Relaxed structures: Mg2RhBiO6

In Mg2RhBiO6, one Rh atom in 4 was replaced by Ti, Co or Pt. All runs used one cell of 40 atoms, in which the atoms and the lattice relaxed.

Mg2RhBiO6 (R3), relaxed in r2SCANh:
{"group": "R3", "cell": {"a": 5.235, "c": 14.008}, "sites": [["Bi", "3a", 0, 0, 0.0038], ["Mg", "3a", 0, 0, 0.2099], ["Mg", "3a", 0, 0, 0.7163], ["O", "9b", 0.0076, 0.6979, 0.1082], ["O", "9b", 0.0438, 0.3675, 0.2729], ["Rh", "3a", 0, 0, 0.5117]]}

Ti substituting for Rh in Mg2RhBiO6 (R3), 1 in 4, relaxed in r2SCAN:
{"group": "R3", "cell": {"a": 10.539, "c": 14.095}, "sites": [["Bi", "3a", 0, 0, 0.9993], ["Bi", "9b", 0.0063, 0.5066, 0.0011], ["Mg", "3a", 0, 0, 0.2844], ["Mg", "3a", 0, 0, 0.7919], ["Mg", "9b", 0.0002, 0.4994, 0.7911], ["Mg", "9b", 0.0014, 0.4992, 0.2836], ["O", "9b", 0.0028, 0.6556, 0.8889], ["O", "9b", 0.0047, 0.1572, 0.8906], ["O", "9b", 0.0104, 0.1815, 0.2223], ["O", "9b", 0.0269, 0.843, 0.7275], ["O", "9b", 0.0271, 0.3415, 0.7273], ["O", "9b", 0.1494, 0.1347, 0.3937], ["O", "9b", 0.1564, 0.6843, 0.7269], ["O", "9b", 0.168, 0.0121, 0.5548], ["Rh", "9b", 0.0002, 0.5003, 0.4881], ["Ti", "3a", 0, 0, 0.4975]]}

Ti substituting for Rh in Mg2RhBiO6 (R3), 1 in 4, relaxed in PBEsol:
{"group": "R3", "cell": {"a": 10.554, "c": 14.098}, "sites": [["Bi", "3a", 0, 0, 0.002], ["Bi", "9b", 0.0065, 0.5067, 0.0026], ["Mg", "3a", 0, 0, 0.2845], ["Mg", "3a", 0, 0, 0.7927], ["Mg", "9b", 0.0017, 0.499, 0.2828], ["Mg", "9b", 0.166, 0.3339, 0.1249], ["O", "9b", 0.0046, 0.6581, 0.8878], ["O", "9b", 0.0071, 0.18, 0.2209], ["O", "9b", 0.0074, 0.1603, 0.8899], ["O", "9b", 0.0291, 0.8447, 0.7281], ["O", "9b", 0.0303, 0.3434, 0.7279], ["O", "9b", 0.1491, 0.1322, 0.3935], ["O", "9b", 0.1535, 0.6851, 0.7274], ["O", "9b", 0.1678, 0.0123, 0.5544], ["Rh", "9b", 0.0002, 0.5006, 0.4879], ["Ti", "3a", 0, 0, 0.4971]]}

Co substituting for Rh in Mg2RhBiO6 (R3), 1 in 4, relaxed in r2SCAN:
{"group": "R3", "cell": {"a": 10.477, "c": 14.014}, "sites": [["Bi", "3a", 0, 0, 0.9987], ["Bi", "9b", 0.0002, 0.5003, 0.9978], ["Co", "3a", 0, 0, 0.4881], ["Mg", "3a", 0, 0, 0.2871], ["Mg", "3a", 0, 0, 0.7912], ["Mg", "9b", 0.0033, 0.5011, 0.2818], ["Mg", "9b", 0.1688, 0.8307, 0.1242], ["O", "9b", 0.0031, 0.1563, 0.8904], ["O", "9b", 0.0056, 0.6572, 0.8913], ["O", "9b", 0.0109, 0.1816, 0.2241], ["O", "9b", 0.025, 0.8411, 0.7274], ["O", "9b", 0.0258, 0.3417, 0.7261], ["O", "9b", 0.1429, 0.14, 0.3976], ["O", "9b", 0.1565, 0.6826, 0.7271], ["O", "9b", 0.1707, 0.0159, 0.5558], ["Rh", "9b", 0.1666, 0.3336, 0.8216]]}

Co substituting for Rh in Mg2RhBiO6 (R3), 1 in 4, relaxed in PBEsol:
{"group": "R3", "cell": {"a": 10.501, "c": 14.036}, "sites": [["Bi", "3a", 0, 0, 0.0011], ["Bi", "9b", 0.0004, 0.5004, 0.0007], ["Co", "3a", 0, 0, 0.4879], ["Mg", "3a", 0, 0, 0.2864], ["Mg", "3a", 0, 0, 0.7921], ["Mg", "9b", 0.0037, 0.5014, 0.281], ["Mg", "9b", 0.1687, 0.8307, 0.1255], ["O", "9b", 0.0053, 0.1596, 0.889], ["O", "9b", 0.0061, 0.6809, 0.2233], ["O", "9b", 0.0076, 0.1806, 0.2227], ["O", "9b", 0.03, 0.845, 0.7278], ["O", "9b", 0.0305, 0.3457, 0.7266], ["O", "9b", 0.142, 0.1352, 0.3982], ["O", "9b", 0.1532, 0.6836, 0.7276], ["O", "9b", 0.1673, 0.015, 0.5542], ["Rh", "9b", 0.1665, 0.3338, 0.8211]]}

Co substituting for Rh in Mg2RhBiO6 (R3), 1 in 4, relaxed in r2SCANh:
{"group": "R3", "cell": {"a": 10.423, "c": 13.942}, "sites": [["Bi", "3a", 0, 0, 0.9966], ["Bi", "9b", 0.0002, 0.5005, 0.9959], ["Co", "3a", 0, 0, 0.4883], ["Mg", "3a", 0, 0, 0.287], ["Mg", "3a", 0, 0, 0.7901], ["Mg", "9b", 0.0031, 0.5009, 0.2819], ["Mg", "9b", 0.1687, 0.8308, 0.123], ["O", "9b", 0.0004, 0.857, 0.3976], ["O", "9b", 0.0026, 0.1548, 0.8915], ["O", "9b", 0.0051, 0.6559, 0.8924], ["O", "9b", 0.0124, 0.1826, 0.2252], ["O", "9b", 0.0214, 0.8376, 0.7273], ["O", "9b", 0.0221, 0.3381, 0.7259], ["O", "9b", 0.1602, 0.6823, 0.727], ["O", "9b", 0.1719, 0.0169, 0.5569], ["Rh", "9b", 0.1666, 0.3336, 0.8214]]}

Pt substituting for Rh in Mg2RhBiO6 (R3), 1 in 4, relaxed in r2SCAN:
{"group": "R3", "cell": {"a": 10.569, "c": 14.109}, "sites": [["Bi", "3a", 0, 0, 0.9992], ["Bi", "9b", 0.1663, 0.3338, 0.334], ["Mg", "3a", 0, 0, 0.2805], ["Mg", "3a", 0, 0, 0.7921], ["Mg", "9b", 0.0026, 0.5002, 0.7924], ["Mg", "9b", 0.166, 0.8315, 0.617], ["O", "9b", 0.0046, 0.6561, 0.8899], ["O", "9b", 0.0047, 0.157, 0.8902], ["O", "9b", 0.0092, 0.1811, 0.2233], ["O", "9b", 0.0288, 0.8445, 0.7276], ["O", "9b", 0.0301, 0.3448, 0.7273], ["O", "9b", 0.1508, 0.1365, 0.3943], ["O", "9b", 0.1563, 0.6836, 0.7274], ["O", "9b", 0.1695, 0.4924, 0.2224], ["Pt", "3a", 0, 0, 0.4868], ["Rh", "9b", 0.1662, 0.8328, 0.8214]]}

Pt substituting for Rh in Mg2RhBiO6 (R3), 1 in 4, relaxed in PBEsol:
{"group": "R3", "cell": {"a": 10.582, "c": 14.125}, "sites": [["Bi", "3a", 0, 0, 0.0016], ["Bi", "9b", 0.1662, 0.334, 0.3355], ["Mg", "3a", 0, 0, 0.2803], ["Mg", "3a", 0, 0, 0.7931], ["Mg", "9b", 0.002, 0.4998, 0.793], ["Mg", "9b", 0.1661, 0.8315, 0.6164], ["O", "9b", 0.006, 0.18, 0.2221], ["O", "9b", 0.0066, 0.6587, 0.889], ["O", "9b", 0.0072, 0.1601, 0.8893], ["O", "9b", 0.031, 0.8463, 0.7282], ["O", "9b", 0.0331, 0.3465, 0.7278], ["O", "9b", 0.1503, 0.1344, 0.3942], ["O", "9b", 0.1533, 0.6844, 0.728], ["O", "9b", 0.1706, 0.4938, 0.2219], ["Pt", "3a", 0, 0, 0.4864], ["Rh", "9b", 0, 0.5007, 0.4878]]}
